Relaxed structures: Sr2SnSb2

Films of Sr2SnSb2 with (100) faces were cut to different thicknesses. Each has the bulk's composition, and bare surfaces. Indices refer to the conventional cell of the ordered crystal (P4/mbm). The in-plane lattice was held at the bulk's, and all atoms relaxed.

Sr2SnSb2 (P4/mbm), relaxed in r2SCAN+SOC:
{"group": "P4/mbm", "cell": {"a": 8.333, "c": 4.725}, "sites": [["Sb", "4h", 0.1299, 0.3701, 0.5], ["Sn", "2b", 0, 0, 0.5], ["Sr", "4g", 0.173, 0.673, 0]]}

The (100) surface of Sr2SnSb2 (P4/mbm), 4.1 Å film, relaxed in r2SCAN:
5
Lattice="8.3333 0 0 0 4.7266 0 0 0 15.8385" pbc="T T F"
Sb 3.382 2.363 6.742
Sr 5.984 0 6.879
Sn 0 2.363 7.919
Sr 2.35 0 8.959
Sb 4.951 2.363 9.096

The (100) surface of Sr2SnSb2 (P4/mbm), 4.1 Å film, relaxed in PBEsol:
5
Lattice="8.2044 0 0 0 4.6707 0 0 0 15.8385" pbc="T T F"
Sb 3.293 2.335 6.759
Sr 5.878 0 6.863
Sn 0 2.335 7.919
Sr 2.327 0 8.976
Sb 4.911 2.335 9.079

The (100) surface of Sr2SnSb2 (P4/mbm), 4.1 Å film, relaxed in r2SCAN+SOC:
5
Lattice="8.3333 0 0 0 4.7252 0 0 0 15.8385" pbc="T T F"
Sb 3.38 2.363 6.74
Sr 5.982 0 6.887
Sn 0 2.363 7.919
Sr 2.352 0 8.952
Sb 4.953 2.363 9.098

The (100) surface of Sr2SnSb2 (P4/mbm), 8.2 Å film, relaxed in r2SCAN:
10
Lattice="8.3333 0 0 0 4.7266 0 0 0 19.9408" pbc="T T F"
Sr 5.889 0 6.779
Sb 3.524 2.363 6.776
Sn 8.034 2.363 8.072
Sr 2.404 0 8.886
Sb 5.15 2.363 9.135
Sb 0.983 2.363 10.806
Sr 6.57 0 11.055
Sn 3.867 2.363 11.869
Sr 1.722 0 13.161
Sb 7.691 2.363 13.165

The (100) surface of Sr2SnSb2 (P4/mbm), 8.2 Å film, relaxed in PBEsol:
10
Lattice="8.2044 0 0 0 4.6707 0 0 0 19.9408" pbc="T T F"
Sr 5.75 0 6.805
Sb 3.346 2.335 6.856
Sn 7.995 2.335 8.041
Sr 2.448 0 9.02
Sb 5.075 2.335 9.134
Sb 0.973 2.335 10.807
Sr 6.55 0 10.92
Sn 3.893 2.335 11.9
Sr 1.647 0 13.136
Sb 7.448 2.335 13.085

The (100) surface of Sr2SnSb2 (P4/mbm), 8.2 Å film, relaxed in r2SCAN+SOC:
10
Lattice="8.3333 0 0 0 4.7252 0 0 0 19.9408" pbc="T T F"
Sr 5.892 0 6.779
Sb 3.528 2.363 6.766
Sn 8.033 2.363 8.069
Sr 2.398 0 8.877
Sb 5.149 2.363 9.133
Sb 0.982 2.363 10.808
Sr 6.564 0 11.064
Sn 3.866 2.363 11.872
Sr 1.725 0 13.161
Sb 7.695 2.363 13.175

The (100) surface of Sr2SnSb2 (P4/mbm), 12.3 Å film, relaxed in r2SCAN:
15
Lattice="8.3333 0 0 0 4.7266 0 0 0 24.0432" pbc="T T F"
Sb 3.819 2.363 6.702
Sr 6.521 0 6.867
Sn 0.93 2.363 7.478
Sb 5.545 2.363 9
Sr 3.009 0 9.11
Sb 1.006 2.363 10.428
Sr 6.782 0 11.037
Sn 4.167 2.363 12.022
Sr 1.551 0 13.006
Sb 7.327 2.363 13.615
Sr 5.324 0 14.933
Sb 2.788 2.363 15.044
Sn 7.403 2.363 16.565
Sr 1.813 0 17.176
Sb 4.515 2.363 17.341

The (100) surface of Sr2SnSb2 (P4/mbm), 12.3 Å film, relaxed in PBEsol:
15
Lattice="8.2044 0 0 0 4.6707 0 0 0 24.0432" pbc="T T F"
Sb 3.703 2.335 6.77
Sr 6.324 0 6.865
Sn 0.795 2.335 7.571
Sb 5.458 2.335 9.041
Sr 2.925 0 9.145
Sb 0.978 2.335 10.505
Sr 6.713 0 10.993
Sn 4.102 2.335 12.022
Sr 1.491 0 13.051
Sb 7.226 2.335 13.538
Sr 5.28 0 14.898
Sb 2.746 2.335 15.002
Sn 7.41 2.335 16.472
Sr 1.88 0 17.178
Sb 4.502 2.335 17.273

The (100) surface of Sr2SnSb2 (P4/mbm), 12.3 Å film, relaxed in r2SCAN+SOC:
15
Lattice="8.3333 0 0 0 4.7252 0 0 0 24.0432" pbc="T T F"
Sb 3.815 2.363 6.696
Sr 6.523 0 6.869
Sn 0.923 2.363 7.474
Sb 5.537 2.363 8.999
Sr 3 0 9.1
Sb 1.003 2.363 10.426
Sr 6.78 0 11.038
Sn 4.167 2.363 12.022
Sr 1.554 0 13.006
Sb 7.331 2.363 13.617
Sr 5.333 0 14.943
Sb 2.796 2.363 15.044
Sn 7.41 2.363 16.569
Sr 1.81 0 17.175
Sb 4.518 2.363 17.347

The (100) surface of Sr2SnSb2 (P4/mbm), 16.4 Å film, relaxed in r2SCAN:
20
Lattice="8.3333 0 0 0 4.7266 0 0 0 28.1455" pbc="T T F"
Sb 3.524 2.363 6.566
Sr 6.227 0 6.701
Sn 0.643 2.363 7.406
Sb 5.267 2.363 8.822
Sr 2.746 0 9.039
Sb 0.763 2.363 10.342
Sr 6.573 0 10.825
Sn 3.824 2.363 11.984
Sr 1.109 0 13.118
Sb 6.826 2.363 13.32
Sb 2.659 2.363 14.825
Sr 5.276 0 15.027
Sn 7.991 2.363 16.162
Sr 2.406 0 17.32
Sb 4.93 2.363 17.804
Sr 6.912 0 19.106
Sb 1.1 2.363 19.323
Sn 4.81 2.363 20.739
Sr 2.06 0 21.445
Sb 7.691 2.363 21.58

The (100) surface of Sr2SnSb2 (P4/mbm), 16.4 Å film, relaxed in PBEsol:
20
Lattice="8.2044 0 0 0 4.6707 0 0 0 28.1455" pbc="T T F"
Sb 3.437 2.335 6.69
Sr 6.068 0 6.767
Sn 0.542 2.335 7.551
Sb 5.216 2.335 8.916
Sr 2.692 0 9.126
Sb 0.752 2.335 10.473
Sr 6.504 0 10.861
Sn 3.789 2.335 11.966
Sr 1.134 0 13.166
Sb 6.785 2.335 13.305
Sb 2.683 2.335 14.841
Sr 5.237 0 14.979
Sn 7.892 2.335 16.179
Sr 2.401 0 17.284
Sb 4.854 2.335 17.672
Sr 6.794 0 19.019
Sb 1.114 2.335 19.23
Sn 4.644 2.335 20.595
Sr 1.966 0 21.378
Sb 7.54 2.335 21.455

The (100) surface of Sr2SnSb2 (P4/mbm), 16.4 Å film, relaxed in r2SCAN+SOC:
20
Lattice="8.3333 0 0 0 4.7252 0 0 0 28.1455" pbc="T T F"
Sb 3.523 2.363 6.553
Sr 6.233 0 6.696
Sn 0.64 2.363 7.397
Sb 5.264 2.363 8.814
Sr 2.741 0 9.027
Sb 0.758 2.363 10.333
Sr 6.565 0 10.824
Sn 3.828 2.363 11.984
Sr 1.117 0 13.11
Sb 6.829 2.363 13.32
Sb 2.663 2.363 14.826
Sr 5.284 0 15.036
Sn 7.995 2.363 16.161
Sr 2.399 0 17.322
Sb 4.925 2.363 17.812
Sr 6.908 0 19.119
Sb 1.097 2.363 19.332
Sn 4.807 2.363 20.748
Sr 2.067 0 21.449
Sb 7.69 2.363 21.592
